Crystal record: EuRe4Ge2 (Pnnm)

The starting structure is that of NdRe4Si2 (Pnnm), with Nd replaced by Eu, and Si replaced by Ge.

Method
VASP relaxed the atoms and the lattice in PBE+U, with PBE PAW potentials (Ge_d, Eu, Re), a 520 eV cutoff, Gaussian smearing of 0.1 eV, U = 6 eV on Eu f and 4×2×6 k-points along the computed cell's own vectors. The spins are collinear and spin–orbit coupling is left out, so no moment has an orbital part. An atom's moment is the part within a sphere round it, so the atoms' moments needn't add up to the cell's. In a test, a search of spin orders like the one below ended with antiparallel spins for three in four known antiferromagnets, and with parallel ones for seven in eight ferromagnets.

Computing times, on virtual CPUs of a shared Intel Xeon server
Method | k-points | Work | Runs | Total CPU time
PBE+U (VASP) | 4×2×6 | 1 cell of 28 atoms, relaxed | 6 | 94 h
A total includes any relaxation, mostly from another method's geometry, and further runs for band edges, spin states, other properties or references, whose cells and meshes can differ.

The PBE+U formation energy is against the pure elements, each relaxed by the same method, and has no fitted corrections. In a test on known compounds, such values lay typically 0.05 eV per atom from measured enthalpies, and over 0.18 in one case of ten. It doesn't show whether the crystal is stable against other compounds.

Structure
The crystal is orthorhombic (Pnnm). Its 28-atom cell in fractional coordinates:
a, b, c = 7.561, 15.647, 4.233 Å; α, β, γ = 90°, 90°, 90°
Ge 0.8249 0.4749 0
Ge 0.1751 0.5251 0
Ge 0.3249 0.0251 0.5
Ge 0.6751 0.9749 0.5
Ge 0.2797 0.2765 0
Ge 0.7203 0.7235 0
Ge 0.7797 0.2235 0.5
Ge 0.2203 0.7765 0.5
Eu 0.5691 0.1183 0
Eu 0.4309 0.8817 0
Eu 0.0691 0.3817 0.5
Eu 0.9309 0.6183 0.5
Re 0.1236 0.0548 0
Re 0.8764 0.9452 0
Re 0.6236 0.4452 0.5
Re 0.3764 0.5548 0.5
Re 0.7199 0.3189 0
Re 0.2801 0.6811 0
Re 0.2199 0.1811 0.5
Re 0.7801 0.8189 0.5
Re 0.4412 0.4187 0
Re 0.5588 0.5813 0
Re 0.9412 0.0813 0.5
Re 0.0588 0.9187 0.5
Re 0.9821 0.2066 0
Re 0.0179 0.7934 0
Re 0.4821 0.2934 0.5
Re 0.5179 0.7066 0.5

Spin moments in μB, in the same order of atoms:
PBE+U: −0.01 −0.01 −0.01 −0.01 −0.01 −0.01 −0.01 −0.01 6.66 6.66 6.66 6.66 −0.02 −0.02 −0.02 −0.02 −0.05 −0.05 −0.05 −0.05 −0.03 −0.03 −0.03 −0.03 −0.02 −0.02 −0.02 −0.02

Results
Net spin moment of the 28-atom cell: PBE+U gives 27.52 μB
Formation energy: PBE+U gives −0.114 eV/atom
Volume: PBE+U gives 17.89 Å³ per atom

In PBE+U the state given has parallel spins, and no gap or one of under 0.1 eV. Its spins started with sizes of 7 μB on Eu. The crystal was first relaxed from a start with parallel spins, and two other patterns of signs were then tried at that geometry. The first state is the one given. The nearest other had antiparallel spins that cancel, and lay 2 meV per atom of Eu above it. So small a difference leaves the true order open. The relaxation kept the symmetry of the atoms and their starting spins. Any distortions of under 0.02 Å were then averaged out.